Relaxed structures: BiNbO4

Biaxial strain was applied to BiNbO4 in the (010) plane. Positive strain is tensile. Indices refer to the conventional cell of the ordered crystal (C2/c). The atoms and the rest of the lattice relaxed, so that the only stress is the imposed one.

BiNbO4 (C2/c), relaxed in HSE06 (VASP):
{"group": "C2/c", "cell": {"a": 7.141, "b": 11.235, "c": 5.082, "beta": 129.7}, "sites": [["Bi", "4e", 0, 0.1355, 0.75], ["Nb", "4e", 0, 0.4018, 0.25], ["O", "8f", 0.1506, 0.2937, 0.1592], ["O", "8f", 0.2299, 0.4678, 0.7001]]}

BiNbO4 (C2/c), relaxed in PBEsol (Quantum ESPRESSO):
{"group": "C2/c", "cell": {"a": 7.118, "b": 11.199, "c": 5.082, "beta": 129.63}, "sites": [["Bi", "4e", 0, 0.1352, 0.75], ["Nb", "4e", 0, 0.4027, 0.25], ["O", "8f", 0.1511, 0.2923, 0.1604], ["O", "8f", 0.2302, 0.4691, 0.7043]]}

BiNbO4 (C2/c), -1.5% biaxial strain in the (010) plane, relaxed in HSE06 (VASP):
{"group": "C2/c", "cell": {"a": 7.033, "b": 11.392, "c": 5.006, "beta": 129.69}, "sites": [["Bi", "4e", 0, 0.1359, 0.75], ["Nb", "4e", 0, 0.4029, 0.25], ["O", "8f", 0.1503, 0.2947, 0.1588], ["O", "8f", 0.2317, 0.4683, 0.7056]]}

BiNbO4 (C2/c), -1.5% biaxial strain in the (010) plane, relaxed in PBEsol (Quantum ESPRESSO):
{"group": "C2/c", "cell": {"a": 7.012, "b": 11.366, "c": 5.006, "beta": 129.64}, "sites": [["Bi", "4e", 0, 0.1357, 0.75], ["Nb", "4e", 0, 0.4038, 0.25], ["O", "8f", 0.1504, 0.2933, 0.1593], ["O", "8f", 0.2322, 0.4697, 0.7092]]}

BiNbO4 (C2/c), -1.5% biaxial strain in the (010) plane, relaxed in r2SCAN (VASP):
{"group": "C2/c", "cell": {"a": 7.072, "b": 11.429, "c": 5.038, "beta": 130.09}, "sites": [["Bi", "4e", 0, 0.1344, 0.75], ["Nb", "4e", 0, 0.4011, 0.25], ["O", "8f", 0.152, 0.2937, 0.1603], ["O", "8f", 0.234, 0.4685, 0.7052]]}

BiNbO4 (C2/c), -0.75% biaxial strain in the (010) plane, relaxed in HSE06 (VASP):
{"group": "C2/c", "cell": {"a": 7.087, "b": 11.312, "c": 5.044, "beta": 129.69}, "sites": [["Bi", "4e", 0, 0.1357, 0.75], ["Nb", "4e", 0, 0.4023, 0.25], ["O", "8f", 0.1505, 0.2942, 0.1591], ["O", "8f", 0.2308, 0.468, 0.7029]]}

BiNbO4 (C2/c), -0.75% biaxial strain in the (010) plane, relaxed in PBEsol (Quantum ESPRESSO):
{"group": "C2/c", "cell": {"a": 7.065, "b": 11.281, "c": 5.045, "beta": 129.64}, "sites": [["Bi", "4e", 0, 0.1354, 0.75], ["Nb", "4e", 0, 0.4032, 0.25], ["O", "8f", 0.1509, 0.2928, 0.16], ["O", "8f", 0.2312, 0.4694, 0.7068]]}

BiNbO4 (C2/c), -0.75% biaxial strain in the (010) plane, relaxed in r2SCAN (VASP):
{"group": "C2/c", "cell": {"a": 7.126, "b": 11.345, "c": 5.076, "beta": 130.09}, "sites": [["Bi", "4e", 0, 0.1341, 0.75], ["Nb", "4e", 0, 0.4004, 0.25], ["O", "8f", 0.1524, 0.2932, 0.1608], ["O", "8f", 0.2331, 0.4682, 0.7024]]}

BiNbO4 (C2/c), +0.75% biaxial strain in the (010) plane, relaxed in HSE06 (VASP):
{"group": "C2/c", "cell": {"a": 7.194, "b": 11.161, "c": 5.121, "beta": 129.69}, "sites": [["Bi", "4e", 0, 0.1355, 0.75], ["Nb", "4e", 0, 0.4012, 0.25], ["O", "8f", 0.1502, 0.2931, 0.1588], ["O", "8f", 0.2291, 0.4677, 0.6967]]}

BiNbO4 (C2/c), +0.75% biaxial strain in the (010) plane, relaxed in PBEsol (Quantum ESPRESSO):
{"group": "C2/c", "cell": {"a": 7.172, "b": 11.123, "c": 5.121, "beta": 129.64}, "sites": [["Bi", "4e", 0, 0.1349, 0.75], ["Nb", "4e", 0, 0.4021, 0.25], ["O", "8f", 0.1511, 0.2918, 0.1605], ["O", "8f", 0.2295, 0.4689, 0.7014]]}

BiNbO4 (C2/c), +0.75% biaxial strain in the (010) plane, relaxed in r2SCAN (VASP):
{"group": "C2/c", "cell": {"a": 7.234, "b": 11.191, "c": 5.153, "beta": 130.09}, "sites": [["Bi", "4e", 0, 0.1335, 0.75], ["Nb", "4e", 0, 0.3991, 0.25], ["O", "8f", 0.1523, 0.2921, 0.1609], ["O", "8f", 0.2317, 0.4678, 0.6963]]}

BiNbO4 (C2/c), +1.5% biaxial strain in the (010) plane, relaxed in HSE06 (VASP):
{"group": "C2/c", "cell": {"a": 7.247, "b": 11.091, "c": 5.159, "beta": 129.69}, "sites": [["Bi", "4e", 0, 0.1354, 0.75], ["Nb", "4e", 0, 0.4006, 0.25], ["O", "8f", 0.1497, 0.2925, 0.1582], ["O", "8f", 0.2284, 0.4676, 0.693]]}

BiNbO4 (C2/c), +1.5% biaxial strain in the (010) plane, relaxed in PBEsol (Quantum ESPRESSO):
{"group": "C2/c", "cell": {"a": 7.225, "b": 11.05, "c": 5.159, "beta": 129.64}, "sites": [["Bi", "4e", 0, 0.1346, 0.75], ["Nb", "4e", 0, 0.4014, 0.25], ["O", "8f", 0.1509, 0.2913, 0.1604], ["O", "8f", 0.2288, 0.4687, 0.6982]]}

BiNbO4 (C2/c), +1.5% biaxial strain in the (010) plane, relaxed in r2SCAN (VASP):
{"group": "C2/c", "cell": {"a": 7.288, "b": 11.121, "c": 5.191, "beta": 130.09}, "sites": [["Bi", "4e", 0, 0.1332, 0.75], ["Nb", "4e", 0, 0.3984, 0.25], ["O", "8f", 0.1518, 0.2916, 0.1604], ["O", "8f", 0.2312, 0.4677, 0.6927]]}

BiNbO4 (C2/c), +1.5% biaxial strain in the (010) plane, other dimensions held, relaxed in HSE06 (VASP):
{"group": "C2/c", "cell": {"a": 7.247, "b": 11.234, "c": 5.159, "beta": 129.69}, "sites": [["Bi", "4e", 0, 0.1348, 0.75], ["Nb", "4e", 0, 0.4004, 0.25], ["O", "8f", 0.1494, 0.2941, 0.1576], ["O", "8f", 0.2299, 0.4672, 0.6922]]}

BiNbO4 (C2/c), +1.5% biaxial strain in the (010) plane, other dimensions held, relaxed in PBEsol (Quantum ESPRESSO):
{"group": "C2/c", "cell": {"a": 7.225, "b": 11.2, "c": 5.159, "beta": 129.64}, "sites": [["Bi", "4e", 0, 0.1345, 0.75], ["Nb", "4e", 0, 0.4017, 0.25], ["O", "8f", 0.1499, 0.293, 0.1589], ["O", "8f", 0.2299, 0.4685, 0.6976]]}

BiNbO4 (C2/c), +1.5% biaxial strain in the (010) plane, other dimensions held, relaxed in r2SCAN (VASP):
{"group": "C2/c", "cell": {"a": 7.288, "b": 11.266, "c": 5.191, "beta": 130.09}, "sites": [["Bi", "4e", 0, 0.1328, 0.75], ["Nb", "4e", 0, 0.3982, 0.25], ["O", "8f", 0.1512, 0.2931, 0.1592], ["O", "8f", 0.2328, 0.4672, 0.6915]]}
